Relaxed structures: HfTi2VSe8

Sheets with different numbers of (100) layers were taken from layered HfTi2VSe8, stacked as in the bulk. Indices refer to the conventional cell of the ordered crystal (P2/m). Each sheet stands free in vacuum, and its atoms and in-plane lattice relaxed.

HfTi2VSe8 (P2/m), spin-polarized, relaxed in r2SCAN+D3(BJ):
{"group": "P2/m", "cell": {"a": 6.053, "b": 7.141, "c": 6.179, "beta": 90.22}, "sites": [["Hf", "1a", 0, 0, 0], ["Se", "2m", 0.2544, 0, 0.6569], ["Se", "2n", 0.2491, 0.5, 0.6688], ["Se", "4o", 0.2544, 0.2596, 0.1712], ["Ti", "2k", 0, 0.2555, 0.5], ["V", "1b", 0, 0.5, 0]]}

HfTi2VSe8 (P2/m), spin-polarized, relaxed in rVV10:
{"group": "P2/m", "cell": {"a": 6.095, "b": 7.222, "c": 6.232, "beta": 90.24}, "sites": [["Hf", "1a", 0, 0, 0], ["Se", "2m", 0.258, 0, 0.6563], ["Se", "2n", 0.2526, 0.5, 0.6713], ["Se", "4o", 0.258, 0.2608, 0.1704], ["Ti", "2k", 0, 0.2559, 0.5], ["V", "1b", 0, 0.5, 0]]}

A sheet of HfTi2VSe8 (P2/m), 1 layer, spin-polarized, relaxed in r2SCAN+D3(BJ):
12
Lattice="6.1609 0 0 0 7.127 0 0 0 16.145" pbc="T T F"
Se 4.035 0 6.517
Se 1.049 1.857 6.526
Se 1.049 5.27 6.526
Se 4.133 3.564 6.556
Hf 0 0 8.072
Ti 3.08 1.82 8.072
V 0 3.564 8.072
Ti 3.08 5.307 8.072
Se 2.125 0 9.628
Se 5.112 1.857 9.619
Se 2.028 3.564 9.589
Se 5.112 5.27 9.619

A sheet of HfTi2VSe8 (P2/m), 1 layer, spin-polarized, relaxed in rVV10:
12
Lattice="6.2065 0 0 0 7.1951 0 0 0 16.145" pbc="T T F"
Se 4.062 0 6.487
Se 1.051 1.879 6.493
Se 4.163 3.598 6.525
Se 1.051 5.316 6.493
Hf 0 0 8.072
Ti 3.103 1.843 8.072
V 0 3.598 8.072
Ti 3.103 5.353 8.072
Se 2.043 3.598 9.62
Se 2.144 0 9.658
Se 5.155 1.879 9.652
Se 5.155 5.316 9.652

A sheet of HfTi2VSe8 (P2/m), 2 layers, spin-polarized, relaxed in r2SCAN+D3(BJ):
24
Lattice="6.1561 0 0 0 7.1237 0 0 0 22.2396" pbc="T T F"
Se 4.031 0 6.496
Se 1.052 1.865 6.509
Se 4.133 3.562 6.545
Se 1.052 5.259 6.509
Hf 0.005 0 8.037
Ti 3.081 1.82 8.062
V 6.154 3.562 8.077
Ti 3.081 5.304 8.062
Se 2.12 0 9.602
Se 5.114 1.848 9.601
Se 2.034 3.562 9.577
Se 5.114 5.276 9.601
Se 4.061 0 12.638
Se 1.067 1.848 12.639
Se 1.067 5.276 12.639
Se 4.147 3.562 12.663
Hf 0.02 0 14.203
Ti 3.101 1.82 14.177
V 0.027 3.562 14.162
Ti 3.101 5.304 14.177
Se 2.15 0 15.743
Se 5.129 1.865 15.731
Se 2.048 3.562 15.695
Se 5.129 5.259 15.731

A sheet of HfTi2VSe8 (P2/m), 2 layers, spin-polarized, relaxed in rVV10:
24
Lattice="6.2126 0 0 0 7.2016 0 0 0 22.2396" pbc="T T F"
Se 4.063 0 6.455
Se 1.055 1.894 6.466
Se 4.173 3.601 6.506
Se 1.055 5.308 6.466
Hf 0.006 0 8.016
Ti 3.103 1.843 8.046
Ti 3.103 5.359 8.046
V 6.2 3.601 8.086
Se 2.139 0 9.618
Se 5.164 1.869 9.623
Se 2.051 3.601 9.597
Se 5.164 5.333 9.623
Se 4.099 0 12.622
Se 1.074 1.869 12.617
Se 4.187 3.601 12.642
Se 1.074 5.333 12.617
Hf 0.019 0 14.224
Ti 3.135 1.843 14.193
V 0.038 3.601 14.154
Ti 3.135 5.359 14.193
Se 2.065 3.601 15.734
Se 2.175 0 15.784
Se 5.183 1.894 15.774
Se 5.183 5.308 15.774
